Relaxed structures: RhCoZnAl

One point defect at a time was put into RhCoZnAl: Al vacancy; Zn-on-Co antisite; Zn vacancy. The perfect cell has 32 atoms. Its lattice was held, and the atoms relaxed.

A neutral Al vacancy in RhCoZnAl (F-43m), 32-atom cell, spin-polarized, relaxed in r2SCAN:
{"group": "F-43m", "cell": {"a": 11.653}, "sites": [["Al", "4b", 0, 0, 0.5], ["Al", "24g", 0.0025, 0.25, 0.75], ["Co", "16e", 0.12, 0.12, 0.12], ["Co", "16e", 0.1243, 0.1243, 0.6243], ["Rh", "16e", 0.1233, 0.1233, 0.8767], ["Rh", "16e", 0.1258, 0.1258, 0.3742], ["Zn", "4c", 0.25, 0.25, 0.25], ["Zn", "4d", 0.25, 0.25, 0.75], ["Zn", "24f", 0, 0, 0.2503]]}

A neutral Al vacancy in RhCoZnAl (F-43m), 32-atom cell, spin-polarized, relaxed in PBEsol:
{"group": "F-43m", "cell": {"a": 11.625}, "sites": [["Al", "4b", 0, 0, 0.5], ["Al", "24g", 0.0011, 0.25, 0.75], ["Co", "16e", 0.1234, 0.1234, 0.1234], ["Co", "16e", 0.1245, 0.1245, 0.6245], ["Rh", "16e", 0.123, 0.123, 0.877], ["Rh", "16e", 0.1249, 0.1249, 0.3751], ["Zn", "4c", 0.25, 0.25, 0.25], ["Zn", "4d", 0.25, 0.25, 0.75], ["Zn", "24f", 0, 0, 0.2483]]}

A neutral Zn-on-Co antisite in RhCoZnAl (F-43m), 32-atom cell, relaxed in r2SCAN:
{"group": "F-43m", "cell": {"a": 11.653}, "sites": [["Al", "16e", 0.1246, 0.1246, 0.3754], ["Al", "16e", 0.13, 0.13, 0.87], ["Co", "4b", 0, 0, 0.5], ["Co", "24g", 0, 0.25, 0.75], ["Rh", "4c", 0.25, 0.25, 0.25], ["Rh", "4d", 0.25, 0.25, 0.75], ["Rh", "24f", 0, 0, 0.2465], ["Zn", "4a", 0, 0, 0], ["Zn", "16e", 0.1241, 0.1241, 0.6241], ["Zn", "16e", 0.128, 0.128, 0.128]]}

A neutral Zn-on-Co antisite in RhCoZnAl (F-43m), 32-atom cell, relaxed in PBEsol:
{"group": "F-43m", "cell": {"a": 11.625}, "sites": [["Al", "16e", 0.1245, 0.1245, 0.3755], ["Al", "16e", 0.1299, 0.1299, 0.8701], ["Co", "4b", 0, 0, 0.5], ["Co", "24g", 0, 0.25, 0.25], ["Rh", "4c", 0.25, 0.25, 0.25], ["Rh", "4d", 0.25, 0.25, 0.75], ["Rh", "24f", 0, 0, 0.2464], ["Zn", "4a", 0, 0, 0], ["Zn", "16e", 0.1241, 0.1241, 0.6241], ["Zn", "16e", 0.1279, 0.1279, 0.1279]]}

A neutral Zn vacancy in RhCoZnAl (F-43m), 32-atom cell, relaxed in r2SCAN:
{"group": "F-43m", "cell": {"a": 11.653}, "sites": [["Al", "4a", 0, 0, 0], ["Al", "4b", 0, 0, 0.5], ["Al", "24g", 0.0014, 0.25, 0.75], ["Co", "16e", 0.1254, 0.1254, 0.1254], ["Co", "16e", 0.1256, 0.1256, 0.6256], ["Rh", "16e", 0.1252, 0.1252, 0.3748], ["Rh", "16e", 0.1281, 0.1281, 0.8719], ["Zn", "4c", 0.25, 0.25, 0.25], ["Zn", "24f", 0, 0, 0.2489]]}

A neutral Zn vacancy in RhCoZnAl (F-43m), 32-atom cell, relaxed in PBEsol:
{"group": "F-43m", "cell": {"a": 11.625}, "sites": [["Al", "4a", 0, 0, 0], ["Al", "4b", 0, 0, 0.5], ["Al", "24g", 0.0013, 0.25, 0.75], ["Co", "16e", 0.1253, 0.1253, 0.1253], ["Co", "16e", 0.1258, 0.1258, 0.6258], ["Rh", "16e", 0.1251, 0.1251, 0.3749], ["Rh", "16e", 0.1284, 0.1284, 0.8716], ["Zn", "4c", 0.25, 0.25, 0.25], ["Zn", "24f", 0, 0, 0.2488]]}
